Relaxed structures: HfTa2NbN4

Hydrostatic pressure was applied to HfTa2NbN4. The atoms and the lattice relaxed at each pressure.

HfTa2NbN4 (Cmmm), at 1.5 GPa, relaxed in PBE (VASP):
{"group": "Cmmm", "cell": {"a": 6.274, "b": 8.873, "c": 3.145}, "sites": [["Hf", "2a", 0, 0, 0], ["N", "4h", 0.2461, 0, 0.5], ["N", "4i", 0, 0.2485, 0], ["Nb", "2b", 0, 0.5, 0], ["Ta", "4f", 0.25, 0.25, 0.5]]}

HfTa2NbN4 (Cmmm), at 3 GPa, relaxed in PBE (VASP):
{"group": "Cmmm", "cell": {"a": 6.264, "b": 8.859, "c": 3.14}, "sites": [["Hf", "2a", 0, 0, 0], ["N", "4h", 0.2462, 0, 0.5], ["N", "4i", 0, 0.2485, 0], ["Nb", "2b", 0, 0.5, 0], ["Ta", "4f", 0.25, 0.25, 0.5]]}

HfTa2NbN4 (Cmmm), at 4.5 GPa, relaxed in PBE (VASP):
{"group": "Cmmm", "cell": {"a": 6.254, "b": 8.845, "c": 3.135}, "sites": [["Hf", "2a", 0, 0, 0], ["N", "4h", 0.2463, 0, 0.5], ["N", "4i", 0, 0.2486, 0], ["Nb", "2b", 0, 0.5, 0], ["Ta", "4f", 0.25, 0.25, 0.5]]}

HfTa2NbN4 (Cmmm), at 6 GPa, relaxed in PBE (VASP):
{"group": "Cmmm", "cell": {"a": 6.245, "b": 8.832, "c": 3.13}, "sites": [["Hf", "2a", 0, 0, 0], ["N", "4h", 0.2464, 0, 0.5], ["N", "4i", 0, 0.2486, 0], ["Nb", "2b", 0, 0.5, 0], ["Ta", "4f", 0.25, 0.25, 0.5]]}
